Relaxed structures: Mn2Ni3

Biaxial strain was applied to Mn2Ni3 in the (10-10) plane. Positive strain is tensile. Indices refer to the conventional cell of the ordered crystal (R-3m). On the cubic axes of the simpler crystal in which Mn and Ni aren't told apart, (10-10) is of the type {211}. The atoms and the rest of the lattice relaxed, so that the only stress is the imposed one.

Mn2Ni3 (R-3m), -1.2% biaxial strain in the (10-10) plane, spin-polarized, relaxed in PBEsol (VASP):
{"group": "P-1", "cell": {"a": 2.411, "b": 2.451, "c": 9.984, "alpha": 83.46, "beta": 83.07, "gamma": 60.54}, "sites": [["Mn", "2i", 0.3001, 0.3037, 0.0962], ["Ni", "1h", 0.5, 0.5, 0.5], ["Ni", "2i", 0.0998, 0.0987, 0.7014]]}

Mn2Ni3 (R-3m), -2.4% biaxial strain in the (10-10) plane, spin-polarized, relaxed in PBEsol (VASP):
{"group": "P-1", "cell": {"a": 2.382, "b": 2.463, "c": 9.858, "alpha": 83.86, "beta": 83.07, "gamma": 61.08}, "sites": [["Mn", "2i", 0.2984, 0.3064, 0.0968], ["Ni", "1h", 0.5, 0.5, 0.5], ["Ni", "2i", 0.1004, 0.0978, 0.701]]}

Mn2Ni3 (R-3m), -3.6% biaxial strain in the (10-10) plane, spin-polarized, relaxed in PBEsol (VASP):
{"group": "P-1", "cell": {"a": 2.353, "b": 2.478, "c": 9.731, "alpha": 84.31, "beta": 83.06, "gamma": 61.66}, "sites": [["Mn", "2i", 0.2967, 0.309, 0.0974], ["Ni", "1h", 0.5, 0.5, 0.5], ["Ni", "2i", 0.1011, 0.0968, 0.7007]]}

Mn2Ni3 (R-3m), -3.6% biaxial strain in the (10-10) plane, other dimensions held, spin-polarized, relaxed in PBEsol (VASP):
{"group": "P-1", "cell": {"a": 2.353, "b": 2.419, "c": 9.749, "alpha": 83.0, "beta": 83.08, "gamma": 60.9}, "sites": [["Mn", "2i", 0.3002, 0.3022, 0.0974], ["Ni", "1h", 0.5, 0.5, 0.5], ["Ni", "2i", 0.099, 0.1009, 0.7007]]}
